Crystal record: CaLaRh2 (Fm-3m)

The starting structure is a calculated one from the Alexandria database (agm002141710).

Method
r2SCAN: meta-GGA DFT (our DFT code), gave the structure
HSE06: hybrid DFT (our DFT code), relaxed for itself

Computing times, on virtual CPUs of a shared AMD EPYC server
Method | k-points | One run
r2SCAN (our DFT code) | 10×10×10 | 26 s on 1 CPU
mBEEF (VASP) | 10×10×10 | not given
r2SCAN+rVV10 (VASP) | 10×10×10 | not given
HSE06 (our DFT code) | 8×8×8 | 31 s on 4 CPUs
HSE12s+SOC (our DFT code) | 8×8×8 | 53 s on 16 CPUs
One run is the wall time to compute the 4-atom cell from scratch, at fixed geometry with those k-points, plus any analysis of its bands, orbitals and charges, which differs between methods.

The plasma energy is the unscreened one, from the bands' slopes on the Fermi surface, which was sampled on a fine grid of its own, and not on the k-mesh. It is not the plasmon's energy, which is shifted by transitions between bands. Among metals that have been measured, Drude fits to optical data mostly come within 10% of such values for simple and noble metals. They are up to about 40% lower for transition metals and their compounds, and lower still for strongly correlated ones. The resistivity is only the part that phonons cause in a perfect, ordered crystal, by the Boltzmann equation with harmonic phonons and no thermal expansion. In tests, half of 74 compounds measured 1.1 to 2 times r2SCAN's value, or 1.2 to 2.1 times PBEsol's, in part from their defects. A quarter measured more, carbides often several times as much, and a few about a third less than was computed. HSE06 tends to make a metal's bands too wide and its moments too large, so a GGA is often nearer to measurement.

Structure
The crystal is cubic (Fm-3m). Its primitive cell in extended XYZ format, in Å:
4
Lattice="0 3.4868 3.4868 3.4868 0 3.4868 3.4868 3.4868 0" pbc="T T T"
Ca 0 0 0
Rh 1.743 1.743 1.743
Rh 5.23 5.23 5.23
La 3.487 3.487 3.487

Properties
Formation energy (eV/atom): r2SCAN gives −0.523, HSE06 gives −0.620
Volume per atom (Å³): r2SCAN gives 21.20, HSE06 gives 21.25
Resistivity from phonons at 300 K (mean over directions), in μΩ cm: r2SCAN gives 13.5
Drude plasma energy (mean over directions), in eV: r2SCAN gives 5.01

It has no band gap in r2SCAN, and the states at the Fermi level are mainly Rh d, La d and Rh s. It has none in HSE06 or HSE12s+SOC either.

Stability
At 0 K, r2SCAN finds no imaginary vibration in a supercell of 108 atoms, though the machine-learned potential SevenNet-0 finds a vibration that is very soft or unstable.